Relaxed structures: InAlBi2

Biaxial strain was applied to InAlBi2 in the (001) plane. Positive strain is tensile. The atoms and the rest of the lattice relaxed, so that the only stress is the imposed one.

InAlBi2 (P-4m2), relaxed in PBE (ABINIT):
{"group": "P-4m2", "cell": {"a": 4.697, "c": 6.632}, "sites": [["Al", "1a", 0, 0, 0], ["Bi", "2g", 0, 0.5, 0.2326], ["In", "1c", 0.5, 0.5, 0.5]]}

InAlBi2 (P-4m2), +0.8% biaxial strain in the (001) plane, relaxed in PBE (ABINIT):
{"group": "P-4m2", "cell": {"a": 4.735, "c": 6.576}, "sites": [["Al", "1a", 0, 0, 0], ["Bi", "2g", 0, 0.5, 0.2325], ["In", "1c", 0.5, 0.5, 0.5]]}

InAlBi2 (P-4m2), +1.6% biaxial strain in the (001) plane, relaxed in PBE (ABINIT):
{"group": "P-4m2", "cell": {"a": 4.772, "c": 6.519}, "sites": [["Al", "1a", 0, 0, 0], ["Bi", "2g", 0, 0.5, 0.2323], ["In", "1c", 0.5, 0.5, 0.5]]}

InAlBi2 (P-4m2), +2.4% biaxial strain in the (001) plane, relaxed in PBE (ABINIT):
{"group": "P-4m2", "cell": {"a": 4.81, "c": 6.458}, "sites": [["Al", "1a", 0, 0, 0], ["Bi", "2g", 0, 0.5, 0.2323], ["In", "1c", 0.5, 0.5, 0.5]]}

InAlBi2 (P-4m2), +2.4% biaxial strain in the (001) plane, other dimensions held, relaxed in PBE (ABINIT):
{"group": "P-4m2", "cell": {"a": 4.81, "c": 6.632}, "sites": [["Al", "1a", 0, 0, 0], ["Bi", "2g", 0, 0.5, 0.2327], ["In", "1c", 0.5, 0.5, 0.5]]}
